Relaxed structures: HfTiNbN3

In HfTiNbN3, every Nb atom was replaced by Ta or W. Each began in the structure of HfTiNbN3, and the atoms and the lattice relaxed within its symmetry.

HfTiWN3 (P3m1), unstable to distortion according to a learned potential, relaxed in LDA (VASP):
{"group": "P3m1", "cell": {"a": 3.042, "c": 7.5}, "sites": [["Hf", "1b", "1/3", "2/3", 0.6711], ["N", "1a", 0, 0, 0.4943], ["N", "1b", "1/3", "2/3", 0.161], ["N", "1c", "2/3", "1/3", 0.8447], ["Ti", "1a", 0, 0, 0.0024], ["W", "1c", "2/3", "1/3", 0.3265]]}
